Orthorhombic FePdAsCl from first principles

FePdAsCl was modelled from FeNiAsCl (Pmm2; itself made from FeTe by substitution) by replacing Ni by Pd.

How was it computed?
The geometry is from rev-vdW-DF2 (VASP, 500 eV cutoff) under symmetry constraints.

Computing times, on virtual CPUs of a shared server
Method | k-points | One run
rev-vdW-DF2 (VASP) | 11×11×7 | 2.5 min on 6 CPUs
One run is the wall time to compute the 4-atom cell from scratch, at fixed geometry with those k-points, plus any analysis of its bands, orbitals and charges, which differs between methods.

A machine-learned potential finds that this structure, once disturbed, distorts and gains at least 97 meV per atom. The density of states is a broadened average over interpolated bands, and can be 20% or more from the value at the Fermi level itself. The Fermi velocity is from interpolated bands, which at times puts it 10 to 20% too low. The spins were started parallel, and another order may lie lower.

Where are the atoms?
The crystal is orthorhombic (Pmm2). Its primitive cell in extended XYZ format, in Å:
4
Lattice="3.6658 0 0 0 3.706 0 0 0 5.836" pbc="T T T"
Cl 1.833 0 1.789
Fe 0 0 0.045
Pd 1.833 1.853 5.71
As 0 1.853 4.128

What does the calculation predict?
Formation energy (eV/atom): rev-vdW-DF2 gives −0.052
Spin moment per atom (μB): rev-vdW-DF2 gives 0.71
Volume per atom (Å³): rev-vdW-DF2 gives 19.82
Density of states at E_F (states/eV per atom): rev-vdW-DF2 gives 0.86
Mean Fermi velocity (10⁵ m/s): rev-vdW-DF2 gives 2.0

It has no band gap in rev-vdW-DF2, and the states at the Fermi level are mainly Fe d.